Relaxed structures: TiVAl2

In TiVAl2, one Ti atom in 9 was replaced by Sc, Nb or Hf. All runs used one cell of 36 atoms, in which the atoms and the lattice relaxed.

TiVAl2 (P4/mmm), relaxed in r2SCAN+D3(BJ)-ATM:
{"group": "P4/mmm", "cell": {"a": 2.719, "c": 8.029}, "sites": [["Al", "2h", 0.5, 0.5, 0.2597], ["Ti", "1a", 0, 0, 0], ["V", "1b", 0, 0, 0.5]]}

TiVAl2 (P4/mmm), relaxed in HSE06:
{"group": "P4/mmm", "cell": {"a": 2.729, "c": 8.044}, "sites": [["Al", "2h", 0.5, 0.5, 0.2606], ["Ti", "1a", 0, 0, 0], ["V", "1b", 0, 0, 0.5]]}

TiVAl2 (P4/mmm), relaxed in HSE12s:
{"group": "P4/mmm", "cell": {"a": 2.723, "c": 8.072}, "sites": [["Al", "2h", 0.5, 0.5, 0.2607], ["Ti", "1a", 0, 0, 0], ["V", "1b", 0, 0, 0.5]]}

Sc substituting for Ti in TiVAl2 (P4/mmm), 1 in 9, relaxed in r2SCAN:
{"group": "P4/mmm", "cell": {"a": 8.225, "c": 8.075}, "sites": [["Al", "2h", 0.5, 0.5, 0.2591], ["Al", "8r", 0.1689, 0.1689, 0.2631], ["Al", "8t", 0.1673, 0.5, 0.2603], ["Sc", "1a", 0, 0, 0], ["Ti", "4j", 0.3334, 0.3334, 0], ["Ti", "4l", 0, 0.3391, 0], ["V", "1b", 0, 0, 0.5], ["V", "4k", 0.3345, 0.3345, 0.5], ["V", "4m", 0, 0.3352, 0.5]]}

Sc substituting for Ti in TiVAl2 (P4/mmm), 1 in 9, relaxed in PBEsol:
{"group": "P4/mmm", "cell": {"a": 8.177, "c": 8.04}, "sites": [["Al", "2h", 0.5, 0.5, 0.2587], ["Al", "8r", 0.1688, 0.1688, 0.2629], ["Al", "8t", 0.1672, 0.5, 0.2601], ["Sc", "1a", 0, 0, 0], ["Ti", "4j", 0.3332, 0.3332, 0], ["Ti", "4l", 0, 0.3387, 0], ["V", "1b", 0, 0, 0.5], ["V", "4k", 0.3345, 0.3345, 0.5], ["V", "4m", 0, 0.3354, 0.5]]}

Sc substituting for Ti in TiVAl2 (P4/mmm), 1 in 9, relaxed in r2SCAN+D3(BJ)-ATM:
{"group": "P4/mmm", "cell": {"a": 8.188, "c": 8.049}, "sites": [["Al", "2h", 0.5, 0.5, 0.259], ["Al", "8r", 0.1688, 0.1688, 0.2629], ["Al", "8t", 0.1672, 0.5, 0.2602], ["Sc", "1a", 0, 0, 0], ["Ti", "4j", 0.3334, 0.3334, 0], ["Ti", "4l", 0, 0.3388, 0], ["V", "1b", 0, 0, 0.5], ["V", "4k", 0.3344, 0.3344, 0.5], ["V", "4m", 0, 0.3351, 0.5]]}

Sc substituting for Ti in TiVAl2 (P4/mmm), 1 in 9, relaxed in HSE06:
{"group": "P4/mmm", "cell": {"a": 8.217, "c": 8.075}, "sites": [["Al", "2h", 0.5, 0.5, 0.2599], ["Al", "8r", 0.1691, 0.1691, 0.2643], ["Al", "8t", 0.1676, 0.5, 0.2613], ["Sc", "1a", 0, 0, 0], ["Ti", "4j", 0.334, 0.334, 0], ["Ti", "4l", 0, 0.3405, 0], ["V", "1b", 0, 0, 0.5], ["V", "4k", 0.3348, 0.3348, 0.5], ["V", "4m", 0, 0.335, 0.5]]}

Sc substituting for Ti in TiVAl2 (P4/mmm), 1 in 9, relaxed in HSE12s:
{"group": "P4/mmm", "cell": {"a": 8.195, "c": 8.104}, "sites": [["Al", "2h", 0.5, 0.5, 0.2603], ["Al", "8r", 0.169, 0.169, 0.2642], ["Al", "8t", 0.1675, 0.5, 0.2614], ["Sc", "1a", 0, 0, 0], ["Ti", "4j", 0.3338, 0.3338, 0], ["Ti", "4l", 0, 0.3403, 0], ["V", "1b", 0, 0, 0.5], ["V", "4k", 0.3345, 0.3345, 0.5], ["V", "4m", 0, 0.3345, 0.5]]}

Nb substituting for Ti in TiVAl2 (P4/mmm), 1 in 9, relaxed in r2SCAN:
{"group": "P4/mmm", "cell": {"a": 8.192, "c": 8.079}, "sites": [["Al", "2h", 0.5, 0.5, 0.2597], ["Al", "8r", 0.1672, 0.1672, 0.2607], ["Al", "8t", 0.1664, 0.5, 0.2599], ["Nb", "1a", 0, 0, 0], ["Ti", "4j", 0.3328, 0.3328, 0], ["Ti", "4l", 0, 0.3331, 0], ["V", "1b", 0, 0, 0.5], ["V", "4k", 0.3334, 0.3334, 0.5], ["V", "4m", 0, 0.3334, 0.5]]}

Nb substituting for Ti in TiVAl2 (P4/mmm), 1 in 9, relaxed in PBEsol:
{"group": "P4/mmm", "cell": {"a": 8.126, "c": 8.082}, "sites": [["Al", "2h", 0.5, 0.5, 0.2596], ["Al", "8r", 0.167, 0.167, 0.2604], ["Al", "8t", 0.1664, 0.5, 0.2599], ["Nb", "1a", 0, 0, 0], ["Ti", "4j", 0.3329, 0.3329, 0], ["Ti", "4l", 0, 0.3331, 0], ["V", "1b", 0, 0, 0.5], ["V", "4k", 0.3335, 0.3335, 0.5], ["V", "4m", 0, 0.3331, 0.5]]}

Nb substituting for Ti in TiVAl2 (P4/mmm), 1 in 9, relaxed in r2SCAN+D3(BJ)-ATM:
{"group": "P4/mmm", "cell": {"a": 8.159, "c": 8.047}, "sites": [["Al", "2h", 0.5, 0.5, 0.2596], ["Al", "8r", 0.1672, 0.1672, 0.2606], ["Al", "8t", 0.1664, 0.5, 0.2598], ["Nb", "1a", 0, 0, 0], ["Ti", "4j", 0.3328, 0.3328, 0], ["Ti", "4l", 0, 0.3332, 0], ["V", "1b", 0, 0, 0.5], ["V", "4k", 0.3334, 0.3334, 0.5], ["V", "4m", 0, 0.3334, 0.5]]}

Nb substituting for Ti in TiVAl2 (P4/mmm), 1 in 9, relaxed in HSE06:
{"group": "P4/mmm", "cell": {"a": 8.194, "c": 8.044}, "sites": [["Al", "2h", 0.5, 0.5, 0.2603], ["Al", "8r", 0.1671, 0.1671, 0.2611], ["Al", "8t", 0.1666, 0.5, 0.2604], ["Nb", "1a", 0, 0, 0], ["Ti", "4j", 0.3327, 0.3327, 0], ["Ti", "4l", 0, 0.3335, 0], ["V", "1b", 0, 0, 0.5], ["V", "4k", 0.3332, 0.3332, 0.5], ["V", "4m", 0, 0.3334, 0.5]]}

Nb substituting for Ti in TiVAl2 (P4/mmm), 1 in 9, relaxed in HSE12s:
{"group": "P4/mmm", "cell": {"a": 8.17, "c": 8.075}, "sites": [["Al", "2h", 0.5, 0.5, 0.2607], ["Al", "8r", 0.167, 0.167, 0.2611], ["Al", "8t", 0.1666, 0.5, 0.2606], ["Nb", "1a", 0, 0, 0], ["Ti", "4j", 0.3328, 0.3328, 0], ["Ti", "4l", 0, 0.3338, 0], ["V", "1b", 0, 0, 0.5], ["V", "4k", 0.3331, 0.3331, 0.5], ["V", "4m", 0, "1/3", 0.5]]}

Hf substituting for Ti in TiVAl2 (P4/mmm), 1 in 9, relaxed in r2SCAN:
{"group": "P4/mmm", "cell": {"a": 8.227, "c": 8.067}, "sites": [["Al", "2h", 0.5, 0.5, 0.2596], ["Al", "8r", 0.1685, 0.1685, 0.2623], ["Al", "8t", 0.1672, 0.5, 0.2605], ["Hf", "1a", 0, 0, 0], ["Ti", "4j", 0.3335, 0.3335, 0], ["Ti", "4l", 0, 0.3375, 0], ["V", "1b", 0, 0, 0.5], ["V", "4k", 0.3338, 0.3338, 0.5], ["V", "4m", 0, 0.3349, 0.5]]}

Hf substituting for Ti in TiVAl2 (P4/mmm), 1 in 9, relaxed in PBEsol:
{"group": "P4/mmm", "cell": {"a": 8.174, "c": 8.044}, "sites": [["Al", "2h", 0.5, 0.5, 0.2594], ["Al", "8r", 0.1685, 0.1685, 0.2624], ["Al", "8t", 0.1672, 0.5, 0.2604], ["Hf", "1a", 0, 0, 0], ["Ti", "4j", 0.3334, 0.3334, 0], ["Ti", "4l", 0, 0.3374, 0], ["V", "1b", 0, 0, 0.5], ["V", "4k", 0.3339, 0.3339, 0.5], ["V", "4m", 0, 0.3351, 0.5]]}

Hf substituting for Ti in TiVAl2 (P4/mmm), 1 in 9, relaxed in r2SCAN+D3(BJ)-ATM:
{"group": "P4/mmm", "cell": {"a": 8.19, "c": 8.041}, "sites": [["Al", "2h", 0.5, 0.5, 0.2595], ["Al", "8r", 0.1685, 0.1685, 0.2622], ["Al", "8t", 0.1672, 0.5, 0.2604], ["Hf", "1a", 0, 0, 0], ["Ti", "4j", 0.3334, 0.3334, 0], ["Ti", "4l", 0, 0.3374, 0], ["V", "1b", 0, 0, 0.5], ["V", "4k", 0.3338, 0.3338, 0.5], ["V", "4m", 0, 0.3348, 0.5]]}

Hf substituting for Ti in TiVAl2 (P4/mmm), 1 in 9, relaxed in HSE06:
{"group": "P4/mmm", "cell": {"a": 8.221, "c": 8.063}, "sites": [["Al", "2h", 0.5, 0.5, 0.2605], ["Al", "8r", 0.1687, 0.1687, 0.2632], ["Al", "8t", 0.1674, 0.5, 0.2613], ["Hf", "1a", 0, 0, 0], ["Ti", "4j", 0.3338, 0.3338, 0], ["Ti", "4l", 0, 0.3385, 0], ["V", "1b", 0, 0, 0.5], ["V", "4k", 0.3337, 0.3337, 0.5], ["V", "4m", 0, 0.3348, 0.5]]}

Hf substituting for Ti in TiVAl2 (P4/mmm), 1 in 9, relaxed in HSE12s:
{"group": "P4/mmm", "cell": {"a": 8.201, "c": 8.093}, "sites": [["Al", "2h", 0.5, 0.5, 0.2609], ["Al", "8r", 0.1686, 0.1686, 0.2632], ["Al", "8t", 0.1674, 0.5, 0.2615], ["Hf", "1a", 0, 0, 0], ["Ti", "4j", 0.3337, 0.3337, 0], ["Ti", "4l", 0, 0.3385, 0], ["V", "1b", 0, 0, 0.5], ["V", "4k", 0.3335, 0.3335, 0.5], ["V", "4m", 0, 0.3346, 0.5]]}
